Relaxed structures: LiBiS2

Biaxial strain was applied to LiBiS2 in the (001) plane. Positive strain is tensile. The atoms and the rest of the lattice relaxed, so that the only stress is the imposed one.

LiBiS2 (P4/mmm), +0.75% biaxial strain in the (001) plane, relaxed in PBE (Quantum ESPRESSO):
{"group": "P4/mmm", "cell": {"a": 4.036, "c": 5.438}, "sites": [["Bi", "1d", 0.5, 0.5, 0.5], ["Li", "1a", 0, 0, 0], ["S", "1b", 0, 0, 0.5], ["S", "1c", 0.5, 0.5, 0]]}

LiBiS2 (P4/mmm), +1.5% biaxial strain in the (001) plane, relaxed in PBE (Quantum ESPRESSO):
{"group": "P4/mmm", "cell": {"a": 4.066, "c": 5.429}, "sites": [["Bi", "1d", 0.5, 0.5, 0.5], ["Li", "1a", 0, 0, 0], ["S", "1b", 0, 0, 0.5], ["S", "1c", 0.5, 0.5, 0]]}

LiBiS2 (P4/mmm), +2.25% biaxial strain in the (001) plane, relaxed in PBE (Quantum ESPRESSO):
{"group": "P4/mmm", "cell": {"a": 4.096, "c": 5.419}, "sites": [["Bi", "1d", 0.5, 0.5, 0.5], ["Li", "1a", 0, 0, 0], ["S", "1b", 0, 0, 0.5], ["S", "1c", 0.5, 0.5, 0]]}

LiBiS2 (P4/mmm), +2.25% biaxial strain in the (001) plane, other dimensions held, relaxed in PBE (Quantum ESPRESSO):
{"group": "P4/mmm", "cell": {"a": 4.096, "c": 5.448}, "sites": [["Bi", "1d", 0.5, 0.5, 0.5], ["Li", "1a", 0, 0, 0], ["S", "1b", 0, 0, 0.5], ["S", "1c", 0.5, 0.5, 0]]}
